Relaxed structures: MnN

Biaxial strain was applied to MnN in the (001) plane. Positive strain is tensile. The atoms and the rest of the lattice relaxed, so that the only stress is the imposed one.

MnN (I-4m2), spin-polarized, relaxed in PBE (VASP):
{"group": "I-4m2", "cell": {"a": 3.034, "c": 4.322}, "sites": [["Mn", "2a", 0, 0, 0], ["N", "2c", 0, 0.5, 0.25]]}

MnN (I-4m2), -1.5% biaxial strain in the (001) plane, spin-polarized, relaxed in PBE (VASP):
{"group": "I-4m2", "cell": {"a": 2.989, "c": 4.411}, "sites": [["Mn", "2a", 0, 0, 0], ["N", "2c", 0, 0.5, 0.25]]}

MnN (I-4m2), -0.75% biaxial strain in the (001) plane, spin-polarized, relaxed in PBE (VASP):
{"group": "I-4m2", "cell": {"a": 3.012, "c": 4.368}, "sites": [["Mn", "2a", 0, 0, 0], ["N", "2c", 0, 0.5, 0.25]]}

MnN (I-4m2), +0.75% biaxial strain in the (001) plane, spin-polarized, relaxed in PBE (VASP):
{"group": "I-4m2", "cell": {"a": 3.057, "c": 4.278}, "sites": [["Mn", "2a", 0, 0, 0], ["N", "2c", 0, 0.5, 0.25]]}

MnN (I-4m2), +1.5% biaxial strain in the (001) plane, spin-polarized, relaxed in PBE (VASP):
{"group": "I-4m2", "cell": {"a": 3.08, "c": 4.237}, "sites": [["Mn", "2a", 0, 0, 0], ["N", "2c", 0, 0.5, 0.25]]}

MnN (I-4m2), +1.5% biaxial strain in the (001) plane, other dimensions held, spin-polarized, relaxed in PBE (VASP):
{"group": "I-4m2", "cell": {"a": 3.08, "c": 4.322}, "sites": [["Mn", "2a", 0, 0, 0], ["N", "2c", 0, 0.5, 0.25]]}
